TaNb2HfO8 (Pmmm)

TaNb2HfO8 was modelled from Nb3VO8 (Pmmm; itself made from NbO2 by substitution) by replacing V by Hf, then replacing 33.3% of the Nb by Ta in an ordered pattern.

Structure relaxed by r2SCAN in the program VASP. Relaxed separately: the machine-learned potential SevenNet-0.

Computing times, on virtual CPUs of a shared Intel Xeon server
Method | k-points | One run
r2SCAN (VASP) | 11×5×5 | not given
r2SCAN (GPAW) | 11×5×5 | 6.1 min on 8 CPUs
TPSS (VASP) | 11×5×5 | not given
SevenNet-0 | n/a | under 1 s on 1 CPU
One run is the wall time to compute the 12-atom cell from scratch, at fixed geometry with those k-points, plus any analysis of its bands, orbitals and charges, which differs between methods.

The density of states is a broadened average over interpolated bands, and can be 20% or more from the value at the Fermi level itself.

Orthorhombic, Pmmm (No. 47), with a = 3.023 Å, b = 6.857 Å, c = 6.941 Å
O 2m (0, 0.295, 0), 2t (1/2, 1/2, 0.295), 2n (0, 0.209, 1/2), 2s (1/2, 0, 0.203)
Hf 1f (1/2, 1/2, 0)
Ta 1a (0, 0, 0)
Nb 1d (1/2, 0, 1/2), 1g (0, 1/2, 1/2)

Property | r2SCAN | SevenNet-0
Formation energy (eV/atom) | −3.040 | −2.746
Volume per atom (Å³) | 11.99 | 12.38
Bulk modulus (GPa) | n/a | 206
Density of states within 0.4 eV of E_F (states/eV per atom) | 0.42 | n/a

It has no band gap in r2SCAN, and the states at the Fermi level are mainly Nb d and Ta d.

At 0 K, SevenNet-0 finds it unstable, with imaginary vibration in a supercell of 24 atoms (down to 91i cm⁻¹).